Relaxed structures: HfTa2Nb3N6

In HfTa2Nb3N6, a fraction x of the Hf atoms was replaced by Zr. Every composition used one cell of 24 atoms with 2 of these sites, and the atoms and the lattice relaxed.

ZrTa2Nb3N6 (Pm), relaxed in PBEsol:
{"group": "Pm", "cell": {"a": 2.983, "b": 5.512, "c": 7.903, "beta": 100.87}, "sites": [["N", "2c", 0.3369, 0.2425, 0.6738], ["N", "2c", 0.6642, 0.2452, 0.3282], ["N", "2c", 0.9988, 0.2502, 0.9977], ["Nb", "1a", 0.2217, 0, 0.4434], ["Nb", "1a", 0.5554, 0, 0.1109], ["Nb", "1b", 0.1097, 0.5, 0.2194], ["Ta", "1a", 0.8896, 0, 0.7793], ["Ta", "1b", 0.446, 0.5, 0.8921], ["Zr", "1b", 0.7778, 0.5, 0.5554]]}
